Relaxed structures: Ca2Rh3P

In Ca2Rh3P, every Rh atom was replaced by Co, Ni or Au. Each began in the structure of Ca2Rh3P, and the atoms and the lattice relaxed within its symmetry.

Ca2Rh3P (R-3m), relaxed in PBEsol (VASP):
{"group": "R-3m", "cell": {"a": 5.452, "c": 11.445}, "sites": [["Ca", "6c", 0, 0, 0.3731], ["P", "3a", 0, 0, 0], ["Rh", "9d", 0, 0.5, 0.5]]}

Ca2Rh3P (R-3m), relaxed in MS0 (VASP):
{"group": "R-3m", "cell": {"a": 5.474, "c": 11.673}, "sites": [["Ca", "6c", 0, 0, 0.3736], ["P", "3a", 0, 0, 0], ["Rh", "9d", 0, 0.5, 0.5]]}

Ca2Ni3P (R-3m), relaxed in MS0 (VASP):
{"group": "R-3m", "cell": {"a": 5.122, "c": 11.949}, "sites": [["Ca", "6c", 0, 0, 0.3754], ["Ni", "9d", 0, 0.5, 0.5], ["P", "3a", 0, 0, 0]]}

Ca2Au3P (R-3m), unstable to distortion according to a learned potential, relaxed in MS0 (VASP):
{"group": "R-3m", "cell": {"a": 5.46, "c": 13.981}, "sites": [["Au", "9d", 0, 0.5, 0.5], ["Ca", "6c", 0, 0, 0.3753], ["P", "3a", 0, 0, 0]]}

Ca2Au3P (R-3m), held on the lattice of Ca2Rh3P, relaxed in PBEsol (VASP):
{"group": "R-3m", "cell": {"a": 5.452, "c": 11.445}, "sites": [["Au", "9d", 0, 0.5, 0.5], ["Ca", "6c", 0, 0, 0.3765], ["P", "3a", 0, 0, 0]]}

Ca2Au3P (R-3m), held on the lattice of Ca2Rh3P, relaxed in MS0 (VASP):
{"group": "R-3m", "cell": {"a": 5.474, "c": 11.673}, "sites": [["Au", "9d", 0, 0.5, 0.5], ["Ca", "6c", 0, 0, 0.3757], ["P", "3a", 0, 0, 0]]}
